Relaxed structures: TiNiSi2

In TiNiSi2, one Ni atom in 8 was replaced by Fe, Co or Pd. All runs used one cell of 32 atoms, in which the atoms and the lattice relaxed.

TiNiSi2 (P4/mmm), relaxed in PBE (VASP):
{"group": "P4/mmm", "cell": {"a": 3.809, "c": 3.54}, "sites": [["Ni", "1b", 0, 0, 0.5], ["Si", "2f", 0, 0.5, 0], ["Ti", "1d", 0.5, 0.5, 0.5]]}

Fe substituting for Ni in TiNiSi2 (P4/mmm), 1 in 8, spin-polarized, relaxed in PBE (VASP):
{"group": "I4/mmm", "cell": {"a": 7.608, "c": 14.196}, "sites": [["Fe", "2a", 0, 0, 0], ["Ni", "2b", 0, 0, 0.5], ["Ni", "4c", 0, 0.5, 0], ["Ni", "4d", 0, 0.5, 0.25], ["Ni", "4e", 0, 0, 0.2444], ["Si", "16n", 0, 0.243, 0.123], ["Si", "16n", 0, 0.2521, 0.3736], ["Ti", "8f", 0.25, 0.25, 0.25], ["Ti", "8h", 0.2458, 0.2458, 0.5]]}

Co substituting for Ni in TiNiSi2 (P4/mmm), 1 in 8, relaxed in PBE (VASP):
{"group": "I4/mmm", "cell": {"a": 7.614, "c": 14.155}, "sites": [["Co", "2a", 0, 0, 0], ["Ni", "2b", 0, 0, 0.5], ["Ni", "4c", 0, 0.5, 0], ["Ni", "4d", 0, 0.5, 0.25], ["Ni", "4e", 0, 0, 0.2447], ["Si", "16n", 0, 0.2437, 0.1223], ["Si", "16n", 0, 0.252, 0.3734], ["Ti", "8f", 0.25, 0.25, 0.25], ["Ti", "8h", 0.2448, 0.2448, 0.5]]}

Pd substituting for Ni in TiNiSi2 (P4/mmm), 1 in 8, relaxed in PBE (VASP):
{"group": "I4/mmm", "cell": {"a": 7.68, "c": 14.15}, "sites": [["Ni", "2b", 0, 0, 0.5], ["Ni", "4c", 0, 0.5, 0], ["Ni", "4d", 0, 0.5, 0.25], ["Ni", "4e", 0, 0, 0.2478], ["Pd", "2a", 0, 0, 0], ["Si", "16n", 0, 0.2504, 0.3737], ["Si", "16n", 0, 0.2613, 0.1255], ["Ti", "8f", 0.25, 0.25, 0.25], ["Ti", "8h", 0.2442, 0.2442, 0.5]]}
